Computed properties of Ca2ScBiO6 (Fm-3m)

This crystal was modelled from Ba2ScBiO6 (Fm-3m) by replacing Ba by Ca.

Structure relaxed by HSE06 in the program VASP. Relaxed separately: r2SCAN (VASP), the machine-learned potential MACE-MPA-0 and LAK (VASP).

Computing times, on virtual CPUs of a shared Intel Xeon server
Method | k-points | One run
HSE06 (VASP) | 3×3×3 | 6 min on 6 CPUs
r2SCAN (VASP) | 5×5×5 | 2.2 min on 1 CPU
LAK (VASP) | 5×5×5 | 2.4 min on 1 CPU
RS-DDH (VASP) | 3×3×3 | 3.3 min on 6 CPUs
HSE06+BSE (VASP) | 5×5×5 | 8.6 min on 16 CPUs
MACE-MPA-0 | n/a | under 1 s on 1 CPU
One run is the wall time to compute the 10-atom cell from scratch, at fixed geometry with those k-points, plus any analysis of its bands, orbitals and charges, which differs between methods. One run of RS-DDH (VASP) leaves out the run for its permittivity. Semilocal runs correct the energies, forces and stresses of HSE06 (VASP) for a coarse k-mesh, and a single run's time leaves them out. The time of a method with +BSE in its name includes its semilocal bands and screening, but not the run whose gap it borrows.

A machine-learned potential finds that this structure, once disturbed, distorts and gains at least 170 meV per atom. Spin-orbit coupling is left out of the properties listed below, though the crystal holds Bi. The HSE06 k-mesh is coarse, which can put its gap about 0.05 eV off.

Band gap (eV): HSE06 gives 4.18, r2SCAN gives 2.91, LAK gives 3.00
Formation energy (eV/atom): HSE06 gives −2.356, r2SCAN gives −2.521, MACE-MPA-0 gives −2.413, LAK gives −2.508
Volume per atom (Å³): HSE06 gives 13.54, r2SCAN gives 13.66, MACE-MPA-0 gives 14.20, LAK gives 13.92
Harmonic-mean electron mass (m_e): r2SCAN gives 0.513, LAK gives 0.526
Harmonic-mean hole mass (m_e): HSE06 gives 1.16, LAK gives 1.24
Highest TO phonon at Γ (cm⁻¹): MACE-MPA-0 gives 788

In HSE06 the valence edge is mainly O p; the conduction edge is mainly O p and Bi s. Excitons were added by the Bethe-Salpeter equation (HSE06+BSE, in VASP), on r2SCAN bands moved rigidly to the gap of HSE06. In tests, such excitons' binding energies lay 10 to 90% above those of published calculations. The ions are held still. In a polar crystal their screening weakens the real binding, at times severalfold if it is well under 1 eV. The equation's k-mesh and limited bands can put its refractive index 5% off, or 10% near the absorption edge. HSE06's gap is often 1 to 3 eV too narrow in a wide-gap crystal, and about 1 eV in a thin film, which puts the excitons too low by as much, and an index up to 15% too high. In HSE06+BSE, the lowest direct exciton's binding energy is 0.62 eV and the mean refractive index at 589 nm is 2.11. The binding energy counts from the smallest direct gap, and that exciton is dark or weak.

At 0 K, PBEsol in the program VASP finds it unstable, with imaginary vibration at the zone centre (down to 237i cm⁻¹).

The crystal is cubic, Fm-3m (No. 225), with a = 8.151 Å. Its sites are O 24e (0, 0, 0.250); Sc 4b (0, 0, 1/2); Ca 8c (1/4, 1/4, 1/4); Bi 4a (0, 0, 0). Sc has 6 O at 2.04 Å; Bi has 6 O at 2.03 Å.